Computed properties of Mg3ZnSn2O8 (P-3m1)

This crystal was modelled from Mg3ZnSi2O8 (P-3m1; itself made from Mg2SiO4 by substitution) by replacing Si by Sn.

r2SCAN: meta-GGA DFT (our DFT code), gave the structure
HSE06: hybrid DFT (VASP), at the r2SCAN geometry
PBEsol: plane-wave DFT (our DFT code), relaxed for itself

Computing times, on virtual CPUs of a shared AMD EPYC server
Method | k-points | One run
r2SCAN (our DFT code) | 5×5×5 | 39 s on 1 CPU
PBEsol (our DFT code) | 5×5×5 | 19 s on 1 CPU
r2SCAN+rVV10 (our DFT code) | 5×5×5 | 20 s on 1 CPU
SCAN+rVV10 (VASP) | 5×5×5 | not given
DSH (VASP) | 3×3×3 | not given
HSE06 (VASP) | 3×3×3 | not given
HSE06+BSE (VASP) | 6×6×7 | not given
One run is the wall time to compute the 14-atom cell from scratch, at fixed geometry with those k-points, plus any analysis of its bands, orbitals and charges, which differs between methods. One run of DSH (VASP) leaves out the run for its permittivity. Semilocal runs correct the energies, forces and stresses of HSE06 (VASP) for a coarse k-mesh, and a single run's time leaves them out. The time of a method with +BSE in its name includes its semilocal bands and screening, but not the run whose gap it borrows.

A machine-learned potential finds that this structure, once disturbed, distorts and gains at least 113 meV per atom. The HSE06 k-mesh is coarse, which can put its gap about 0.05 eV off.

The crystal is trigonal (P-3m1). Its primitive cell in fractional coordinates:
a, b, c = 6.072, 6.072, 5.264 Å; α, β, γ = 90°, 90°, 120°
O 0.3333 0.6667 0.3258
O 0.8261 0.1739 0.2366
O 0.6667 0.3333 0.6742
O 0.8261 0.6522 0.2366
O 0.3478 0.1739 0.2366
O 0.1739 0.8261 0.7634
O 0.1739 0.3478 0.7634
O 0.6522 0.8261 0.7634
Mg 0.5 0 0.5
Mg 0 0.5 0.5
Mg 0.5 0.5 0.5
Sn 0.3333 0.6667 0.9603
Sn 0.6667 0.3333 0.0397
Zn 0 0 0

Band gap (eV): r2SCAN gives 2.17, HSE06 gives 3.25, PBEsol gives 1.53
Formation energy (eV/atom): r2SCAN gives −2.062, PBEsol gives −1.918
Volume per atom (Å³): r2SCAN gives 12.00, PBEsol gives 12.02
Mean static permittivity: PBEsol gives 17.2
Harmonic-mean electron mass (m_e): r2SCAN gives 0.320, PBEsol gives 0.275

In r2SCAN the gap is indirect; the valence edge is mainly O p; the conduction edge is mainly Sn s, O s and O p. The hybrid DSH in the program VASP disagrees on the band gap, giving 4.76 eV. Excitons were added by the Bethe-Salpeter equation (HSE06+BSE, in VASP), on r2SCAN bands moved rigidly to the gap of HSE06. The equation's k-mesh and limited bands can put its refractive index 5% off, or 10% near the absorption edge. HSE06's gap is often 1 to 3 eV too narrow in a wide-gap crystal, and about 1 eV in a thin film, which puts the excitons too low by as much, and an index up to 15% too high. In HSE06+BSE, the mean refractive index at 589 nm is 2.03.

At 0 K, PBEsol finds it unstable against strain.